Relaxed structures: Mg3CdF8

In Mg3CdF8, a fraction x of the Cd atoms was replaced by Hg. Every composition used one cell of 24 atoms with 2 of these sites, and the atoms and the lattice relaxed.

Mg6CdHgF16 (C2/m), relaxed in PBEsol (VASP):
{"group": "C2/m", "cell": {"a": 9.459, "b": 6.277, "c": 10.825, "beta": 115.37}, "sites": [["Cd", "2c", 0, 0, 0.5], ["F", "4i", 0.058, 0.5, 0.316], ["F", "4i", 0.065, 0, 0.3235], ["F", "4i", 0.1652, 0.5, 0.1388], ["F", "4i", 0.169, 0, 0.1417], ["F", "8j", 0.1083, 0.2476, 0.91], ["F", "8j", 0.1771, 0.2416, 0.6173], ["Hg", "2d", 0, 0.5, 0.5], ["Mg", "4i", 0.2483, 0.5, 0.9989], ["Mg", "8j", 0.1121, 0.2492, 0.2295]]}

Mg3HgF8 (P2/m), relaxed in r2SCAN (VASP):
{"group": "P2/m", "cell": {"a": 4.684, "b": 3.114, "c": 9.939, "beta": 90.99}, "sites": [["F", "2m", 0.2903, 0, 0.6877], ["F", "2m", 0.3046, 0, 0.14], ["F", "2n", 0.196, 0.5, 0.9131], ["F", "2n", 0.2541, 0.5, 0.3804], ["Hg", "1c", 0, 0, 0.5], ["Mg", "1a", 0, 0, 0], ["Mg", "2n", 0.4909, 0.5, 0.774]]}

Mg3HgF8 (P2/m), relaxed in PBEsol (VASP):
{"group": "P2/m", "cell": {"a": 4.724, "b": 3.132, "c": 9.919, "beta": 90.9}, "sites": [["F", "2m", 0.2961, 0, 0.6854], ["F", "2m", 0.3065, 0, 0.1394], ["F", "2n", 0.1938, 0.5, 0.9119], ["F", "2n", 0.247, 0.5, 0.3803], ["Hg", "1c", 0, 0, 0.5], ["Mg", "1a", 0, 0, 0], ["Mg", "2n", 0.4918, 0.5, 0.7733]]}

Mg3HgF8 (P2/m), relaxed in PBE (CP2K):
{"group": "P2/m", "cell": {"a": 4.842, "b": 3.231, "c": 10.038, "beta": 90.59}, "sites": [["F", "2m", 0.3051, 0, 0.684], ["F", "2m", 0.3074, 0, 0.1385], ["F", "2n", 0.1923, 0.5, 0.9114], ["F", "2n", 0.2364, 0.5, 0.3802], ["Hg", "1c", 0, 0, 0.5], ["Mg", "1a", 0, 0, 0], ["Mg", "2n", 0.4943, 0.5, 0.7737]]}
